Crystal record: Dy2CoGa8 (P4/mmm)

The starting structure is Materials Project mp-1102381.

VASP relaxed the atoms and the lattice in PBE, with PBE PAW potentials (Co, Ga_d, Dy_3), a 520 eV cutoff, Gaussian smearing of 0.1 eV and 6×6×3 k-points along the computed cell's own vectors. The spins are collinear and spin–orbit coupling is left out, so no moment has an orbital part. An atom's moment is the part within a sphere round it, so the atoms' moments needn't add up to the cell's.

Computing times, on virtual CPUs of a shared server
Method | k-points | Work | Runs | Total CPU time
PBE (VASP) | 6×6×3 | 1 cell of 11 atoms, relaxed | 7 | 3.9 h
A total includes any relaxation, mostly from another method's geometry, and further runs for band edges, spin states, other properties or references, whose cells and meshes can differ.

The 4f electrons of Dy are frozen in the core, as in Dy³⁺, so no computed moment includes theirs. By Hund's rules the free ion has 10 μB, from spin and orbit together, and a crystal's field can lower that. The PBE formation energy is against the pure elements, each relaxed by the same method, and has no fitted corrections. In a test on known compounds, such values lay typically 0.05 eV per atom from measured enthalpies, and over 0.18 in one case of ten. It doesn't show whether the crystal is stable against other compounds.

The crystal is tetragonal, P4/mmm (No. 123), with a = 4.239 Å, c = 11.130 Å. These and the sites are of the conventional cell, and the computed one has 11 atoms.

Element | Site | Position | Spin moment in PBE, without the 4f electrons of Dy (μB)
Co | 1a | 0, 0, 0 | 0.00
Ga | 4i | 0, 1/2, 0.1157 | 0.00
Ga | 2e | 0, 1/2, 1/2 | 0.00
Ga | 2h | 1/2, 1/2, 0.3064 | 0.00
Dy | 2g | 0, 0, 0.3052 | 0.00

Net spin moment of the 11-atom cell, without the 4f electrons of Dy: PBE gives 0.00 μB
Formation energy: PBE gives −0.488 eV/atom
Volume: PBE gives 18.18 Å³ per atom

In PBE the state given has no atom with a moment of 0.1 μB or more, and no gap or one of under 0.1 eV. Its spins started with sizes of 2.5 μB on Co. The crystal was first relaxed from a start with parallel spins, and two other patterns of signs were then tried at that geometry. Both ended with much the same moments as the first. An order that wasn't tried may lie lower. The relaxation kept the symmetry of the atoms and their starting spins. Any distortions of under 0.02 Å were then averaged out.

The measured lattice constant a is 4.231 Å (Joshi et al., 2008), while PBE gives 4.239 Å. The measured lattice constant c is 11.027 Å (Joshi et al., 2008), while PBE gives 11.130 Å.